Crystal record: InScAl6N8 (P3m1)

This crystal was derived from InGaAl6N8 (P3m1; itself made from AlN by substitution) by replacing Ga by Sc.

The geometry is from r2SCAN (our DFT code, 500 eV cutoff) under symmetry constraints. Single-point runs followed with G0W0@r2SCAN (VASP).

Computing times, on virtual CPUs of a shared AMD EPYC server
Method | k-points | One run
r2SCAN (our DFT code) | 10×10×1 | 31 s on 1 CPU
r2SCAN+SOC (our DFT code) | 10×10×1 | 66 s on 1 CPU
HSE06 (VASP) | 5×5×1 | not given
HISS (our DFT code) | 5×5×1 | 42 s on 1 CPU
G0W0@r2SCAN (VASP) | 5×5×1 | not given
evGW0@r2SCAN (VASP) | 4×4×1 | not given
One run is the wall time to compute the 16-atom cell from scratch, at fixed geometry with those k-points, plus any analysis of its bands, orbitals and charges, which differs between methods.

The G0W0@r2SCAN gap is rough, as its basis and k-mesh aren't fully converged. For the thermal conductivity, force constants were fitted to randomly displaced supercells, with k-meshes of their own, for the phonons' Boltzmann equation with three-phonon, four-phonon and isotope scattering. The crystal is perfect, ordered and at its 0 K volume, and conduction and scattering by electrons are left out. With r2SCAN or PBEsol, half of about 90 measured crystals came within a fifth and nine in ten within a factor of 2, not counting the softest and most anharmonic, for which no value is given. A random alloy can conduct several times less than an ordered one, and tens of times less if its masses differ widely. A learned potential lacks long-range dipole forces, and is typically 10 to 25% from DFT.

Property | Method and value
Band gap (eV) | r2SCAN gives 1.91, G0W0@r2SCAN gives 2.85
Formation energy (eV/atom) | r2SCAN gives −1.384
Volume per atom (Å³) | r2SCAN gives 11.49
Mean lattice thermal conductivity at 300 K (W/(m K)) | r2SCAN gives 69.2

In r2SCAN the gap is direct; the valence edge is mainly N p. The self-consistent evGW0@r2SCAN in the program VASP gives a band gap of 2.81 eV.

At 0 K, r2SCAN finds no imaginary vibration at the zone centre.

The crystal is trigonal (P3m1). Its primitive cell in extended XYZ format, in Å:
16
Lattice="3.1995 0 0 -1.5997 2.7708 0 0 0 20.7433" pbc="T T T"
N 0 0 4.28
N 1.6 0.924 1.824
N 0 0 9.793
N 1.6 0.924 6.713
N 0 0 15.204
N 1.6 0.924 12.736
N 0 0 20.112
N 1.6 0.924 17.656
Al 0 0 2.384
Al 1.6 0.924 4.836
Al 0 0 13.311
Al 1.6 0.924 15.761
Al 0 0 18.216
Al 1.6 0.924 20.672
Sc 1.6 0.924 10.588
In 0 0 7.625